Relaxed structures from a DFT study of K on Ti's site in TiO2 (P42/mnm)

They can include metastable forms and reference structures, such as a clean host or a free molecule. Learned potentials proposed many of the starting structures, and made any amorphous part.

A periodic cell (KO52Ti25, charge -3), relaxed in r2SCAN:
78
Lattice="9.1927 0 -2.9531 0 4.5963 -8.8593 4.5963 9.1927 0" pbc="T T T"
Ti 6.949 6.832 -10.343
O 10.084 8.281 -10.305
O 8.281 10.063 -10.336
Ti 11.451 11.454 -10.346
O 10.055 12.876 -10.285
O 8.212 5.579 -10.032
Ti 4.6 4.672 -8.858
O 1.581 6.18 -8.859
O 3.273 7.888 -8.855
Ti 4.63 9.196 -8.881
O 5.976 10.69 -8.858
O 7.731 12.45 -8.854
O 12.352 12.387 -8.862
K 4.729 13.647 -8.861
Ti 9.199 4.592 -8.814
O 5.92 6.047 -8.825
O 10.612 6.02 -8.846
O 7.765 7.84 -8.825
Ti 9.188 9.171 -8.843
O 10.547 10.572 -8.837
O 12.892 10.124 -7.455
O 5.48 3.71 -7.416
Ti 2.31 6.924 -7.37
Ti 6.922 6.917 -7.369
O 5.519 8.333 -7.401
O 10.091 8.29 -7.374
O 3.718 10.137 -7.387
O 8.282 10.08 -7.38
Ti 6.91 11.509 -7.36
Ti 11.485 11.513 -7.402
O 3.694 5.501 -7.345
O 8.284 5.518 -7.322
O 1.043 3.562 -6.952
O 7.741 3.248 -5.952
O 3.314 3.146 -5.855
Ti 4.606 4.556 -5.896
Ti 9.174 4.588 -5.889
O 6.008 5.991 -5.915
O 10.576 5.98 -5.934
O 3.222 7.828 -5.885
O 7.796 7.798 -5.907
Ti 4.603 9.229 -5.928
Ti 9.199 9.224 -5.901
O 10.524 10.624 -5.944
O 6.077 10.513 -5.841
O 12.817 10.18 -4.736
O 5.506 8.265 -4.514
O 10.091 8.286 -4.475
Ti 6.933 2.229 -4.44
Ti 2.305 2.299 -4.407
O 5.525 3.703 -4.434
O 10.091 3.684 -4.436
O 3.716 5.505 -4.439
O 8.286 5.465 -4.417
Ti 2.319 6.889 -4.428
Ti 6.855 6.896 -4.442
Ti 11.491 6.86 -4.439
O 8.322 10.081 -4.392
O 0.915 3.675 -4.336
O 6.047 1.348 -2.95
O 7.82 3.13 -2.956
O 3.256 3.222 -2.967
Ti 4.657 4.587 -2.967
O 6.061 5.917 -3.002
O 10.543 5.893 -2.955
O 7.913 7.726 -3.009
O 12.128 7.692 -2.951
O 3.183 7.783 -2.962
Ti 9.198 9.131 -2.959
Ti 4.609 9.203 -2.996
O 1.442 1.414 -2.95
Ti 9.168 4.597 -2.948
O 5.654 8.163 -1.907
O 3.714 0.907 -1.511
Ti 2.331 2.352 -1.467
O 5.529 3.731 -1.47
O 3.728 5.531 -1.503
Ti 6.913 6.921 -1.48

A periodic cell (KO52Ti25, charge -1), relaxed in r2SCAN:
78
Lattice="9.1927 0 -2.9531 0 4.5963 -8.8593 4.5963 9.1927 0" pbc="T T T"
Ti 6.853 6.92 -10.297
O 10.068 8.177 -10.323
O 8.28 10.052 -10.334
Ti 11.485 11.431 -10.313
O 10.128 12.872 -10.309
O 8.107 5.695 -9.758
Ti 4.613 4.68 -8.88
O 3.106 7.652 -8.862
Ti 4.601 9.191 -8.854
O 5.934 10.65 -8.892
O 7.824 12.382 -8.874
O 12.388 12.356 -8.863
Ti 9.193 4.596 -8.804
O 10.636 6.017 -8.822
O 5.87 6.079 -8.757
O 7.694 7.924 -8.788
Ti 9.158 9.152 -8.798
O 10.55 10.554 -8.84
O 12.876 10.105 -7.475
O 5.495 3.745 -7.427
O 3.63 5.472 -7.374
O 5.465 8.294 -7.397
O 10.089 8.276 -7.353
O 3.646 9.999 -7.379
O 8.281 10.077 -7.387
Ti 11.449 11.497 -7.412
Ti 6.828 11.629 -7.405
O 8.301 5.543 -7.25
Ti 11.416 6.846 -7.255
Ti 6.934 6.871 -7.348
O 0.973 3.702 -7.164
Ti 2.441 7.013 -7.172
O 7.703 3.295 -5.977
O 10.47 10.682 -5.952
O 3.279 3.174 -5.93
Ti 9.124 4.535 -5.863
Ti 4.596 4.572 -5.918
O 5.976 6.009 -5.886
O 10.571 5.952 -5.873
O 7.779 7.808 -5.866
Ti 4.714 9.248 -5.918
Ti 9.155 9.289 -5.9
O 6.037 10.578 -5.934
O 3.238 7.802 -5.814
O 12.746 10.291 -4.909
O 5.517 8.293 -4.468
O 10.157 8.3 -4.478
Ti 2.307 2.334 -4.435
Ti 6.84 2.326 -4.438
O 10.067 3.57 -4.398
O 0.913 3.708 -4.365
O 5.503 3.75 -4.403
O 8.249 5.426 -4.374
O 3.677 5.48 -4.428
Ti 6.893 6.919 -4.434
Ti 11.465 6.872 -4.351
O 8.331 10.081 -4.399
O 1.413 1.42 -3.117
O 6.143 1.318 -2.972
O 3.224 3.179 -2.989
Ti 9.233 4.512 -2.956
Ti 4.586 4.689 -2.95
O 7.891 7.737 -2.978
Ti 9.267 9.118 -2.965
Ti 4.513 9.245 -3.023
K 8.816 0.367 -2.875
O 7.799 3.121 -2.922
O 10.501 5.924 -2.935
O 5.914 6.11 -2.881
O 12.341 7.535 -2.924
O 3.269 7.73 -2.905
O 3.938 0.99 -1.598
Ti 2.379 2.238 -1.575
O 5.463 3.708 -1.474
O 3.623 5.402 -1.467
Ti 7.024 6.845 -1.457
O 5.829 8.66 -1.539
O 1.701 0.625 -0.816

A periodic cell (KO52Ti25, charge +1), relaxed in r2SCAN:
78
Lattice="9.1927 0 -2.9531 0 4.5963 -8.8593 4.5963 9.1927 0" pbc="T T T"
K 9.5 5.769 -11.654
O 10.097 8.186 -10.353
Ti 6.805 6.844 -10.33
O 8.278 9.982 -10.325
Ti 11.538 11.505 -10.346
O 10.113 12.929 -10.306
O 7.986 5.493 -9.95
Ti 9.129 4.522 -8.899
O 10.599 6.048 -8.864
O 3.103 7.644 -8.867
O 5.929 10.662 -8.895
O 7.902 12.276 -8.855
Ti 4.713 4.529 -8.764
O 5.787 6.075 -8.793
O 7.73 7.807 -8.815
Ti 9.198 9.044 -8.833
Ti 4.629 9.266 -8.841
O 10.542 10.555 -8.849
O 12.393 12.308 -8.819
O 5.521 3.729 -7.351
O 3.607 5.445 -7.368
Ti 6.878 6.861 -7.378
O 5.45 8.299 -7.375
O 3.651 10.034 -7.364
O 8.242 10.031 -7.424
O 12.871 10.092 -7.383
Ti 11.403 11.389 -7.408
Ti 6.836 11.645 -7.415
O 0.974 3.735 -7.269
O 8.239 5.494 -7.325
Ti 11.345 6.783 -7.253
O 10.081 8.273 -7.339
Ti 2.511 7.04 -7.151
Ti 9.08 9.293 -5.959
O 3.252 3.148 -5.901
O 7.727 3.202 -5.91
Ti 9.058 4.541 -5.938
O 5.937 6.02 -5.876
O 7.76 7.777 -5.902
Ti 4.683 9.208 -5.895
O 5.99 10.596 -5.939
O 10.448 10.653 -5.926
Ti 4.516 4.614 -5.836
O 10.545 5.961 -5.841
O 3.257 7.816 -5.762
O 12.686 10.111 -4.67
Ti 2.228 2.268 -4.484
Ti 6.864 6.936 -4.463
O 10.129 8.29 -4.498
Ti 6.844 2.303 -4.426
O 10.045 3.619 -4.388
O 0.892 3.717 -4.397
O 5.504 3.774 -4.397
O 8.231 5.429 -4.388
O 3.654 5.484 -4.403
Ti 11.581 6.935 -4.359
O 5.547 8.345 -4.419
O 8.238 10.018 -4.397
O 3.259 3.222 -3.053
Ti 9.289 9.033 -3.079
O 1.356 1.53 -2.991
Ti 9.23 4.639 -2.977
O 7.926 7.667 -2.963
Ti 4.471 9.265 -2.956
O 5.874 1.403 -2.928
O 7.771 3.087 -2.921
Ti 4.673 4.684 -2.931
O 10.539 5.981 -2.927
O 5.919 6.12 -2.877
O 3.277 7.721 -2.922
O 12.363 7.726 -2.922
Ti 2.378 2.554 -1.668
O 6.005 8.645 -1.565
O 3.537 0.814 -1.534
O 5.458 3.735 -1.453
Ti 7.073 6.774 -1.469
O 3.618 5.416 -1.446
O 2.199 0.44 -0.943

A periodic cell (KO52Ti25, atomic moments summing to 0.9 μB), relaxed in r2SCAN:
78
Lattice="9.1927 0 -2.9531 0 4.5963 -8.8593 4.5963 9.1927 0" pbc="T T T"
K 9.458 5.851 -11.607
Ti 11.531 11.501 -10.355
Ti 6.795 6.853 -10.32
O 10.105 8.189 -10.338
O 8.299 9.99 -10.336
O 10.102 12.894 -10.302
O 7.971 5.485 -9.927
Ti 9.128 4.523 -8.89
Ti 4.602 4.627 -8.85
O 10.59 6.04 -8.867
O 3.095 7.657 -8.86
Ti 4.596 9.203 -8.853
O 5.939 10.619 -8.89
O 10.543 10.56 -8.851
O 7.891 12.263 -8.86
O 7.732 7.818 -8.822
Ti 9.194 9.088 -8.803
O 12.4 12.303 -8.829
O 5.836 6.072 -8.746
O 5.495 3.753 -7.396
O 3.583 5.455 -7.388
Ti 6.91 6.861 -7.367
O 5.457 8.298 -7.373
O 3.648 10.025 -7.375
O 8.256 10.028 -7.399
O 12.852 10.102 -7.412
Ti 11.372 11.464 -7.409
Ti 6.818 11.629 -7.429
O 0.959 3.733 -7.277
O 8.272 5.503 -7.305
Ti 11.352 6.774 -7.265
O 10.087 8.268 -7.338
Ti 2.505 7.064 -7.136
O 3.248 3.16 -5.922
O 7.729 3.224 -5.933
Ti 9.1 4.527 -5.914
Ti 4.563 4.585 -5.883
O 5.954 6.014 -5.871
O 7.773 7.783 -5.876
Ti 4.682 9.228 -5.901
Ti 9.111 9.285 -5.909
O 5.99 10.598 -5.941
O 10.466 10.662 -5.929
O 10.564 5.952 -5.84
O 3.259 7.82 -5.753
O 12.721 10.147 -4.682
Ti 2.244 2.291 -4.495
O 10.116 8.303 -4.467
Ti 6.856 2.317 -4.414
O 10.068 3.553 -4.382
O 0.899 3.705 -4.402
O 5.484 3.758 -4.41
O 8.27 5.436 -4.387
O 3.658 5.48 -4.421
Ti 6.869 6.946 -4.446
O 5.531 8.328 -4.432
O 8.26 10.06 -4.403
Ti 11.547 6.967 -4.341
O 5.999 1.374 -2.98
O 1.383 1.46 -3.029
O 3.218 3.224 -3.041
Ti 9.261 4.591 -2.989
Ti 9.252 9.1 -2.986
Ti 4.436 9.266 -2.989
O 7.768 3.132 -2.907
Ti 4.624 4.699 -2.94
O 10.556 5.963 -2.934
O 5.938 6.076 -2.894
O 3.254 7.729 -2.927
O 7.863 7.734 -2.932
O 12.36 7.74 -2.919
Ti 2.45 2.362 -1.673
O 3.876 1.012 -1.566
O 5.428 3.699 -1.469
O 3.639 5.447 -1.452
Ti 7.054 6.736 -1.461
O 5.814 8.549 -1.509
O 1.981 0.295 -0.929

A periodic cell (KO52Ti25, charge +1), relaxed in r2SCAN:
78
Lattice="9.1927 0 -2.9531 0 4.5963 -8.8593 4.5963 9.1927 0" pbc="T T T"
Ti 6.676 6.973 -10.47
Ti 11.461 11.538 -10.377
O 10.16 8.325 -10.323
O 8.248 9.933 -10.287
O 10.02 12.882 -10.268
O 8.332 6.21 -9.74
O 8.019 7.432 -8.964
O 5.893 6.056 -8.869
O 3.296 7.842 -8.85
Ti 4.548 9.317 -8.888
O 12.336 12.501 -8.885
Ti 4.568 4.674 -8.845
O 10.643 6.015 -8.801
O 1.49 6.19 -8.795
Ti 9.389 9.191 -8.819
O 10.587 10.6 -8.829
O 5.988 10.68 -8.81
O 7.716 12.464 -8.826
Ti 9.278 4.59 -8.745
O 12.889 10.133 -7.45
O 5.488 3.733 -7.398
O 5.56 8.329 -7.438
O 8.252 10.008 -7.449
O 3.709 10.154 -7.384
Ti 11.502 11.619 -7.419
O 3.697 5.49 -7.315
O 8.235 5.479 -7.272
Ti 6.78 6.779 -7.327
Ti 2.361 6.862 -7.328
Ti 11.489 6.9 -7.332
O 10.099 8.304 -7.337
Ti 6.874 11.482 -7.256
O 1.002 3.626 -6.985
O 7.78 7.798 -5.954
Ti 4.614 9.134 -6.001
O 7.75 3.237 -5.926
O 5.986 6.007 -5.865
O 10.548 5.992 -5.905
O 3.222 7.835 -5.86
O 12.309 7.829 -5.899
Ti 9.178 9.318 -5.913
O 10.502 10.667 -5.947
O 3.3 3.099 -5.822
Ti 4.596 4.479 -5.847
Ti 9.142 4.67 -5.842
O 6.035 10.539 -5.841
O 12.841 10.134 -4.68
Ti 7 2.204 -4.486
Ti 6.995 7.023 -4.487
O 5.523 8.319 -4.523
O 10.017 8.296 -4.47
O 10.077 3.692 -4.42
O 3.667 5.499 -4.437
O 8.223 5.486 -4.357
Ti 11.373 6.946 -4.384
O 8.263 10.066 -4.378
Ti 2.215 2.21 -4.312
O 0.878 3.686 -4.336
O 5.512 3.791 -4.331
Ti 4.473 9.218 -3.127
O 6.018 1.331 -2.968
O 7.778 3.144 -2.974
Ti 4.426 4.579 -2.977
O 1.414 1.299 -2.877
O 3.175 3.208 -2.944
Ti 9.219 4.499 -2.936
O 10.498 5.969 -2.929
O 5.826 6.235 -2.912
O 7.866 7.739 -2.922
O 12.147 7.805 -2.943
Ti 9.152 9.149 -2.929
O 5.465 7.433 -2.159
O 3.685 0.915 -1.487
O 5.531 3.833 -1.488
O 3.64 5.532 -1.462
Ti 2.302 2.346 -1.358
Ti 7.127 6.78 -1.338
K 5.032 8.78 -0.28

A periodic cell (KO52Ti25, charge -3), relaxed in r2SCAN:
78
Lattice="9.1927 0 -2.9531 0 4.5963 -8.8593 4.5963 9.1927 0" pbc="T T T"
Ti 6.907 6.853 -10.342
O 10.076 8.267 -10.31
O 8.273 10.056 -10.338
Ti 11.451 11.443 -10.349
O 10.07 12.879 -10.295
O 8.168 5.605 -9.96
Ti 4.594 4.655 -8.855
O 1.634 6.136 -8.862
O 3.263 7.892 -8.858
Ti 4.623 9.201 -8.872
O 5.975 10.67 -8.857
O 7.743 12.442 -8.86
O 12.354 12.381 -8.863
Ti 9.19 4.591 -8.815
O 10.612 6.012 -8.849
O 5.898 6.058 -8.813
O 7.748 7.855 -8.817
Ti 9.162 9.185 -8.847
O 10.542 10.567 -8.84
O 12.888 10.118 -7.464
O 5.478 3.71 -7.42
Ti 2.311 6.922 -7.371
Ti 6.923 6.904 -7.372
O 5.515 8.329 -7.398
O 10.085 8.286 -7.372
O 3.708 10.117 -7.38
O 8.276 10.081 -7.382
Ti 6.881 11.54 -7.366
Ti 11.491 11.5 -7.413
O 3.699 5.5 -7.342
O 8.285 5.519 -7.311
O 1.008 3.59 -7.022
O 7.727 3.261 -5.962
O 3.29 3.155 -5.864
Ti 4.605 4.562 -5.902
Ti 9.183 4.576 -5.888
O 6.001 5.99 -5.911
O 10.574 5.968 -5.932
O 3.222 7.816 -5.882
O 7.793 7.797 -5.901
Ti 4.613 9.212 -5.926
Ti 9.196 9.229 -5.914
O 6.063 10.529 -5.853
O 10.502 10.637 -5.95
O 12.78 10.206 -4.808
Ti 6.911 2.255 -4.45
O 5.51 8.269 -4.499
O 10.097 8.287 -4.471
Ti 2.306 2.289 -4.411
O 0.907 3.668 -4.35
O 5.517 3.709 -4.432
O 10.084 3.667 -4.432
O 3.708 5.501 -4.443
O 8.279 5.458 -4.414
Ti 2.303 6.895 -4.431
Ti 6.874 6.884 -4.446
Ti 11.483 6.865 -4.444
O 8.316 10.078 -4.395
K 9.176 0.019 -2.952
O 6.051 1.342 -2.956
O 1.442 1.406 -2.952
O 7.82 3.115 -2.955
O 3.251 3.219 -2.974
Ti 4.625 4.604 -2.967
O 6.042 5.936 -2.995
O 10.528 5.898 -2.957
O 12.174 7.637 -2.953
O 7.89 7.733 -2.997
O 3.183 7.775 -2.966
Ti 9.194 9.131 -2.96
Ti 4.61 9.2 -2.999
Ti 9.168 4.586 -2.938
O 5.615 8.188 -1.834
O 3.729 0.911 -1.521
Ti 2.339 2.344 -1.465
O 5.519 3.731 -1.475
O 3.717 5.518 -1.505
Ti 6.873 6.936 -1.478

A periodic cell (KO52Ti25, charge -1), relaxed in r2SCAN:
78
Lattice="9.1927 0 -2.9531 0 4.5963 -8.8593 4.5963 9.1927 0" pbc="T T T"
Ti 6.999 6.832 -10.362
O 10.11 8.324 -10.297
O 8.272 10.011 -10.328
Ti 11.488 11.469 -10.338
O 10.032 12.896 -10.255
O 8.237 5.516 -10.2
Ti 9.172 4.63 -8.897
Ti 4.671 9.276 -8.911
Ti 4.597 4.706 -8.834
O 10.566 6.042 -8.836
O 5.942 6.05 -8.838
O 1.48 6.205 -8.806
O 7.791 7.808 -8.832
O 3.272 7.861 -8.838
Ti 9.253 9.12 -8.788
O 10.541 10.593 -8.823
O 6.031 10.662 -8.811
O 12.335 12.404 -8.834
O 7.717 12.496 -8.815
O 5.459 3.735 -7.372
Ti 11.419 6.842 -7.35
Ti 2.351 6.948 -7.368
Ti 6.891 6.896 -7.409
O 5.508 8.318 -7.4
O 8.298 10.094 -7.377
O 12.868 10.119 -7.43
O 3.711 10.153 -7.387
Ti 11.409 11.579 -7.412
O 3.685 5.522 -7.313
O 8.259 5.52 -7.343
O 10.076 8.301 -7.333
Ti 6.911 11.51 -7.248
O 1.024 3.587 -6.975
Ti 4.583 9.14 -5.979
O 7.728 3.251 -5.924
Ti 9.131 4.585 -5.924
O 6.002 6.033 -5.882
O 10.527 5.991 -5.901
O 3.196 7.839 -5.854
O 7.793 7.833 -5.919
O 12.294 7.818 -5.91
Ti 9.179 9.325 -5.861
O 10.511 10.661 -5.901
O 3.298 3.139 -5.789
Ti 4.593 4.594 -5.825
O 6.052 10.524 -5.834
O 12.823 10.142 -4.673
Ti 6.972 6.982 -4.515
O 5.501 8.318 -4.512
Ti 6.979 2.225 -4.431
O 10.076 3.707 -4.446
O 3.658 5.51 -4.412
O 8.215 5.489 -4.362
Ti 11.439 6.927 -4.406
O 10.047 8.306 -4.437
O 8.281 10.084 -4.36
Ti 2.201 2.242 -4.35
O 0.872 3.658 -4.325
O 5.546 3.819 -4.348
Ti 4.461 9.217 -3.112
Ti 9.232 4.563 -2.975
O 1.416 1.301 -2.869
O 6.007 1.399 -2.943
O 7.84 3.138 -2.949
O 3.188 3.205 -2.94
Ti 4.491 4.507 -2.933
O 10.519 5.951 -2.932
O 5.828 6.252 -2.895
O 7.86 7.779 -2.931
O 12.141 7.756 -2.935
Ti 9.225 9.175 -2.917
O 5.453 7.446 -2.139
O 3.691 0.93 -1.457
O 5.533 3.786 -1.491
O 3.665 5.519 -1.454
Ti 2.298 2.326 -1.381
Ti 7.167 6.849 -1.373
K 5.013 8.794 -0.249

A periodic cell (KO128Ti63, charge -3), relaxed in r2SCAN:
192
Lattice="-9.1927 -9.1927 0 9.1927 -9.1927 0 0 -9.1927 11.8124" pbc="T T T"
O 1.526 -16.777 0.001
O -1.366 -15.223 -0.001
Ti 0 -13.787 0.003
Ti 4.591 -13.788 0.002
O -3.198 -12.39 0.001
O 1.397 -12.393 0.002
O 7.555 -10.701 0
O -1.402 -10.588 0.001
O 3.196 -10.591 0.001
O -6.052 -10.548 0.001
Ti -4.609 -9.165 0.001
Ti -0.005 -9.189 0.001
Ti 4.599 -9.205 0.001
O -3.214 -7.782 0.001
O 1.394 -7.79 0.001
O 6.031 -7.834 0.001
O -1.41 -5.977 0.001
O 3.196 -5.995 0.001
O -5.936 -5.943 0.002
Ti -0.016 -4.587 0
Ti 4.622 -4.622 0
O -3.242 -3.271 0
O 1.358 -3.138 0.002
K 0.134 -0.146 0.001
Ti -2.243 -16.139 1.479
Ti 2.305 -16.061 1.473
O -3.696 -14.687 1.484
O 0.9 -14.661 1.5
O -5.483 -12.902 1.477
O -0.908 -12.886 1.467
O 3.689 -12.88 1.491
Ti -6.894 -11.49 1.494
Ti -2.304 -11.488 1.477
Ti 2.303 -11.494 1.488
Ti 6.855 -11.509 1.466
O -3.702 -10.09 1.459
O 0.898 -10.089 1.468
O 5.455 -10.1 1.503
O -5.498 -8.293 1.498
O -0.907 -8.287 1.467
O 3.692 -8.284 1.464
Ti -2.31 -6.883 1.484
Ti 2.295 -6.887 1.477
O -3.699 -5.5 1.496
O 0.897 -5.489 1.46
O -0.898 -3.687 1.493
O -0.984 -17.396 1.794
O -8.147 -10.236 1.921
Ti -4.589 -13.794 2.937
O -1.402 -10.588 2.942
Ti -0.002 -9.189 2.947
O -3.199 -7.795 2.949
O 1.395 -7.788 2.942
O -1.399 -5.99 2.947
Ti -0.002 -18.392 3.003
O 1.411 -16.959 2.973
O -3.264 -16.949 2.996
O 3.209 -15.162 2.994
O -1.435 -15.121 2.997
Ti -0.019 -13.792 2.964
Ti 4.59 -13.789 2.967
O -7.731 -12.492 3.013
O -3.198 -12.384 2.955
O 1.391 -12.384 2.951
O 5.967 -12.406 2.995
O -5.891 -10.654 3.013
O 3.188 -10.583 2.953
O 7.762 -10.604 2.969
Ti -4.608 -9.221 2.96
Ti 4.603 -9.152 2.96
O 3.192 -5.993 2.955
Ti 0.014 -4.582 2.958
O 3.69 -17.494 4.43
Ti -2.294 -16.076 4.441
Ti 2.297 -16.087 4.422
O -3.701 -14.683 4.442
O 0.888 -14.685 4.434
O 5.495 -14.691 4.435
O -5.484 -12.899 4.448
O -0.893 -12.865 4.443
O 3.689 -12.884 4.438
O 8.3 -12.881 4.43
Ti -6.894 -11.499 4.448
Ti -2.3 -11.485 4.44
Ti 2.307 -11.485 4.42
Ti 6.887 -11.482 4.418
O -3.672 -10.073 4.444
O 0.9 -10.093 4.398
O 5.491 -10.079 4.432
O -0.907 -8.284 4.397
O 3.671 -8.298 4.442
Ti -2.314 -6.888 4.42
Ti 2.291 -6.888 4.44
O 0.879 -5.519 4.442
O 0.916 -19.303 4.543
O -0.917 -17.47 4.522
O -1.406 -19.784 5.916
Ti -0.006 -18.383 5.931
Ti 4.593 -18.381 5.908
O -3.217 -16.973 5.919
O 1.396 -16.981 5.917
O 5.975 -16.974 5.893
O -5.997 -15.185 5.898
O -1.411 -15.169 5.92
O 3.194 -15.187 5.917
O 7.78 -15.168 5.893
Ti -4.599 -13.785 5.893
Ti -0.005 -13.785 5.907
Ti 4.588 -13.782 5.923
Ti 9.19 -13.787 5.907
O -7.784 -12.408 5.923
O -3.198 -12.388 5.898
O 1.407 -12.408 5.892
O 5.992 -12.389 5.915
O -5.978 -10.601 5.925
O -1.404 -10.589 5.898
O 3.215 -10.602 5.893
Ti -0.005 -9.185 5.883
Ti 4.594 -9.19 5.907
O 1.397 -7.787 5.897
O 0.917 -10.109 7.271
O -0.916 -8.276 7.292
O -0.894 -22.058 7.374
Ti -2.302 -20.681 7.373
Ti 2.304 -20.683 7.396
O -3.672 -19.266 7.37
O 0.899 -19.287 7.417
O -5.502 -17.494 7.386
O -0.909 -17.477 7.418
O 3.672 -17.492 7.374
Ti -6.896 -16.086 7.393
Ti -2.315 -16.085 7.393
Ti 2.295 -16.09 7.375
Ti 6.888 -16.073 7.371
O -8.305 -14.686 7.382
O -3.695 -14.69 7.381
O 0.879 -14.714 7.371
O 5.488 -14.684 7.372
O -5.501 -12.883 7.377
O -0.892 -12.883 7.385
O 3.705 -12.901 7.368
Ti -2.301 -11.485 7.392
Ti 2.285 -11.494 7.368
O -3.7 -10.081 7.382
O -7.78 -16.957 8.842
O 5.928 -16.951 8.817
O -5.981 -15.161 8.82
O 7.755 -15.123 8.817
Ti -4.599 -13.785 8.849
Ti 0.025 -13.785 8.849
O 1.46 -12.493 8.802
O -3.223 -12.405 8.819
O 3.302 -10.656 8.802
O -1.427 -10.604 8.843
Ti 0 -9.183 8.812
Ti -0.024 -22.983 8.855
O -3.2 -21.578 8.859
O 1.39 -21.578 8.865
O -1.404 -19.782 8.872
O 3.188 -19.776 8.863
Ti -4.613 -18.418 8.855
Ti -0.007 -18.383 8.868
Ti 4.602 -18.362 8.858
O -3.199 -16.987 8.865
O 1.394 -16.983 8.873
O -1.399 -15.185 8.866
O 3.19 -15.187 8.86
Ti 4.595 -13.79 8.877
O 1.045 -10.235 9.892
O 8.207 -17.396 10.023
O 0.902 -23.853 10.317
O -0.909 -22.079 10.349
O 3.689 -22.073 10.324
Ti -2.306 -20.681 10.336
Ti 2.3 -20.689 10.333
O 0.896 -19.283 10.346
O 5.458 -19.293 10.312
O -5.497 -17.486 10.317
O -0.907 -17.48 10.348
O 3.692 -17.477 10.35
Ti -6.882 -16.05 10.346
Ti -2.311 -16.074 10.324
Ti 2.299 -16.085 10.337
Ti 6.939 -16.139 10.328
O -3.698 -14.692 10.319
O 5.494 -14.689 10.33
O -0.895 -12.882 10.319
O 3.707 -12.903 10.338
Ti -2.32 -11.511 10.339
Ti 2.296 -11.484 10.324
O -3.702 -19.283 10.356
O 0.897 -14.683 10.355
